Relaxed structures: EuGa2Al2

One point defect at a time was put into EuGa2Al2: Al vacancy; Ga-on-Al antisite. The perfect cell has 25 atoms. Its lattice was held, and the atoms relaxed.

EuGa2Al2 (I4/mmm), spin-polarized, relaxed in PBEsol:
{"group": "I4/mmm", "cell": {"a": 4.221, "c": 10.904}, "sites": [["Al", "4d", 0, 0.5, 0.25], ["Eu", "2a", 0, 0, 0], ["Ga", "4e", 0, 0, 0.3875]]}

A neutral Al vacancy in EuGa2Al2 (I4/mmm), 25-atom cell, spin-polarized, relaxed in PBEsol:
{"group": "I-4", "cell": {"a": 9.439, "c": 10.904}, "sites": [["Al", "2c", 0, 0.5, 0.25], ["Al", "8g", 0.1012, 0.1988, 0.7518], ["Al", "8g", 0.1053, 0.2002, 0.2461], ["Eu", "2a", 0, 0, 0], ["Eu", "8g", 0.1032, 0.7046, 0.4977], ["Ga", "4e", 0, 0, 0.3859], ["Ga", "8g", 0.0853, 0.6695, 0.8764], ["Ga", "8g", 0.0983, 0.6999, 0.1062]]}

A neutral Ga-on-Al antisite in EuGa2Al2 (I4/mmm), 25-atom cell, spin-polarized, relaxed in PBEsol:
{"group": "I-4", "cell": {"a": 9.439, "c": 10.904}, "sites": [["Al", "2c", 0, 0.5, 0.25], ["Al", "8g", 0.0989, 0.2013, 0.2506], ["Al", "8g", 0.1014, 0.1977, 0.7505], ["Eu", "2a", 0, 0, 0], ["Eu", "8g", 0.1001, 0.7, 0.5014], ["Ga", "2d", 0, 0.5, 0.75], ["Ga", "4e", 0, 0, 0.3876], ["Ga", "8g", 0.0993, 0.6988, 0.111], ["Ga", "8g", 0.1006, 0.7013, 0.8856]]}
